Crystal record: V2SeS (Pmc21)

This crystal was modelled from VS (Pnma) by replacing 50% of the S by Se in an ordered pattern.

Method
We optimised the atoms and lattice with plane-wave r2SCAN in VASP, keeping the symmetry. We then ran LDA (GPAW) on the result. For comparison we relaxed it with PBEsol (VASP) and the machine-learned potential PET-OMat-S.

Computing times, on virtual CPUs of a shared Intel Xeon server
Method | k-points | One run
r2SCAN (VASP) | 7×12×7 | not given
PBEsol (VASP) | 7×12×7 | not given
LDA (GPAW) | 7×12×7 | 4.2 min on 2 CPUs
MS-B86bl (VASP) | 7×12×7 | not given
SCAN (VASP) | 7×12×7 | not given
PET-OMat-S | n/a | under 1 s on 1 CPU
PBEsol+DMFT (w2dynamics) | 10×6×6 | not given
One run is the wall time to compute the 8-atom cell from scratch, at fixed geometry with those k-points, plus any analysis of its bands, orbitals and charges, which differs between methods. DMFT's k-points and times are for primitive cells, which can have fewer atoms, and one run covers its bands and all the iterations of its loop.

The formation energy's elemental references include the S8 molecule. Optical values are for the mean permittivity over polarisations, from direct transitions, broadened by 0.1 eV or more, and lack excitons, local fields and phonons. They have a k-mesh of their own (10×18×10), which can leave them a few per cent off. Free electrons have Gaussian fillings of 0.2 eV here, and an assumed damping of 0.1 eV. In tests on known metals, the reflectance of orange or red light was typically 5 points off, but up to 30 in coloured ones such as copper and gold. In tests on known crystals, the index and extinction at 193 nm were typically 0.1 off, and at times 0.6.

Structure
The crystal is orthorhombic (Pmc21). Its primitive cell in extended XYZ format, in Å:
8
Lattice="6.1471 0 0 0 3.3 0 0 0 5.8696" pbc="T T T"
S 1.323 0.825 3.386
S 4.397 0.825 5.418
Se 4.89 2.475 2.507
Se 1.817 2.475 0.428
V 0.077 0.825 0.988
V 6.004 2.475 4.843
V 2.93 2.475 3.961
V 3.15 0.825 1.947

Properties
Formation energy (eV/atom): r2SCAN gives −0.832, PBEsol gives −0.815, PET-OMat-S gives −0.693
Volume per atom (Å³): r2SCAN gives 14.88, PBEsol gives 14.16, PET-OMat-S gives 14.86
Reflectance at 589 nm (%): r2SCAN gives 48.8, PBEsol gives 54.1, LDA gives 46.8
Refractive index at 589 nm: r2SCAN gives 3.33, PBEsol gives 3.30, LDA gives 3.32
Extinction coefficient at 193 nm: r2SCAN gives 2.24, PBEsol gives 2.50, LDA gives 2.27
Bulk modulus (GPa): PET-OMat-S gives 99

It has no band gap in r2SCAN, and the states at the Fermi level are mainly V d. Dynamical mean-field theory (PBEsol+DMFT in w2dynamics; U = 4.9 eV and J = 0.64 eV on V d; a static U of 3 eV on S p and 3 eV on Se p) describes the paramagnet at 600 K. Such results depend on U and J, and some true Mott insulators stay metals. The paramagnet is a Fermi liquid. It has a mass enhancement of 1.4 and no large unscreened d moment.

Stability
At 0 K, PET-OMat-S finds no imaginary vibration in a supercell of 16 atoms. Its r2SCAN energy of mixing from VS and VSe in the Pnma structure is +29 meV/atom.